Relaxed structures: Ca2ZnN2

In Ca2ZnN2, a fraction x of the Ca atoms was replaced by Sr. Every composition used one cell of 10 atoms with 4 of these sites, and the atoms and the lattice relaxed.

Ca2ZnN2 (I4/mmm), relaxed in LDA (GPAW):
{"group": "I4/mmm", "cell": {"a": 3.505, "c": 12.289}, "sites": [["Ca", "4e", 0, 0, 0.3373], ["N", "4e", 0, 0, 0.1458], ["Zn", "2a", 0, 0, 0]]}

SrCa3Zn2N4 (Amm2), relaxed in LDA (GPAW):
{"group": "Amm2", "cell": {"a": 5.068, "b": 5.077, "c": 12.347}, "sites": [["Ca", "2a", 0, 0, 0.3371], ["Ca", "2a", 0, 0, 0.6626], ["Ca", "2b", 0.5, 0, 0.8383], ["N", "2a", 0, 0, 0.1421], ["N", "2a", 0, 0, 0.8512], ["N", "2b", 0.5, 0, 0.3595], ["N", "2b", 0.5, 0, 0.6489], ["Sr", "2b", 0.5, 0, 0.1598], ["Zn", "2a", 0, 0, 0.9969], ["Zn", "2b", 0.5, 0, 0.5038]]}

SrCaZnN2 (Cmcm), relaxed in LDA (GPAW):
{"group": "Cmcm", "cell": {"a": 5.186, "b": 12.42, "c": 5.152}, "sites": [["Ca", "4c", 0, 0.0882, 0.25], ["N", "4c", 0, 0.0982, 0.75], ["N", "4c", 0, 0.3866, 0.75], ["Sr", "4c", 0, 0.4098, 0.25], ["Zn", "4c", 0, 0.2431, 0.75]]}

Sr3CaZn2N4 (Amm2), relaxed in LDA (GPAW):
{"group": "Amm2", "cell": {"a": 5.262, "b": 5.27, "c": 12.467}, "sites": [["Ca", "2b", 0.5, 0, 0.8374], ["N", "2a", 0, 0, 0.14], ["N", "2a", 0, 0, 0.8536], ["N", "2b", 0.5, 0, 0.3606], ["N", "2b", 0.5, 0, 0.6489], ["Sr", "2a", 0, 0, 0.3417], ["Sr", "2a", 0, 0, 0.6573], ["Sr", "2b", 0.5, 0, 0.1593], ["Zn", "2a", 0, 0, 0.997], ["Zn", "2b", 0.5, 0, 0.5042]]}

Sr2ZnN2 (I4/mmm), relaxed in LDA (GPAW):
{"group": "I4/mmm", "cell": {"a": 3.78, "c": 12.544}, "sites": [["N", "4e", 0, 0, 0.1428], ["Sr", "4e", 0, 0, 0.3419], ["Zn", "2a", 0, 0, 0]]}
